Mg3Zn2Se5 (I4/mmm)

Mg3Zn2Se5 was modelled from Mg3Zn2O5 (I4/mmm; itself made from MgO by substitution) by replacing O by Se.

We optimised the atoms and lattice with plane-wave PBEsol in VASP, keeping the symmetry. We then ran the hybrid r2SCANh (our DFT code) on the result. For comparison we relaxed it with the machine-learned potential MACE-MPA-0+D3(BJ).

Computing times, on virtual CPUs of a shared Intel Xeon (Granite Rapids) server
Method | k-points | One run
PBEsol (VASP) | 7×7×7 | not given
r2SCANh (our DFT code) | 4×4×4 | 2 min on 4 CPUs
MACE-MPA-0+D3(BJ) | n/a | under 1 s on 1 CPU
One run is the wall time to compute the 10-atom cell from scratch, at fixed geometry with those k-points, plus any analysis of its bands, orbitals and charges, which differs between methods.

A machine-learned potential finds that this structure, once disturbed, distorts and gains at least 49 meV per atom.

The crystal is tetragonal, I4/mmm (No. 139), with a = 3.806 Å, c = 26.919 Å. Its sites are Se 4e (0, 0, 0.0997), 4e (0, 0, 0.3019), 2b (0, 0, 1/2); Mg 2a (0, 0, 0), 4e (0, 0, 0.1995); Zn 4e (0, 0, 0.4008). Mg has 6 Se at 2.68 to 2.76 Å; Zn has 6 Se at 2.66 to 2.69 Å.

At 0 K, PBEsol finds a vibration that is very soft or unstable.

Property | Method and value
Band gap (eV) | PBEsol gives 0.00, r2SCANh gives 0.97
Formation energy (eV/atom) | PBEsol gives −0.905, MACE-MPA-0+D3(BJ) gives −0.980
Volume per atom (Å³) | PBEsol gives 19.50, MACE-MPA-0+D3(BJ) gives 19.35
Bulk modulus (GPa) | PBEsol gives 71, MACE-MPA-0+D3(BJ) gives 74
Shear modulus (GPa) | PBEsol gives 44, MACE-MPA-0+D3(BJ) gives 45
Debye temperature from elasticity (K) | PBEsol gives 359, MACE-MPA-0+D3(BJ) gives 364
Highest TO phonon at Γ (cm⁻¹) | PBEsol gives 256, MACE-MPA-0+D3(BJ) gives 268

It has no band gap in PBEsol.